Relaxed structures: GeBiSbSe4

In GeBiSbSe4, every Se atom was replaced by S or Te. Each began in the structure of GeBiSbSe4, and the atoms and the lattice relaxed within its symmetry.

GeBiSbSe4 (I-4m2), unstable to distortion according to a learned potential, relaxed in PBEsol (GPAW):
{"group": "I-4m2", "cell": {"a": 5.708, "c": 11.167}, "sites": [["Bi", "2d", 0, 0.5, 0.75], ["Ge", "2a", 0, 0, 0], ["Sb", "2b", 0, 0, 0.5], ["Se", "4e", 0, 0, 0.2465], ["Se", "4f", 0, 0.5, 0.0116]]}

GeBiSbS4 (I-4m2), held on the lattice of GeBiSbSe4, relaxed in PBEsol (GPAW):
{"group": "I-4m2", "cell": {"a": 5.707, "c": 11.168}, "sites": [["Bi", "2d", 0, 0.5, 0.75], ["Ge", "2a", 0, 0, 0], ["S", "4e", 0, 0, 0.2526], ["S", "4f", 0, 0.5, 0.0004], ["Sb", "2b", 0, 0, 0.5]]}
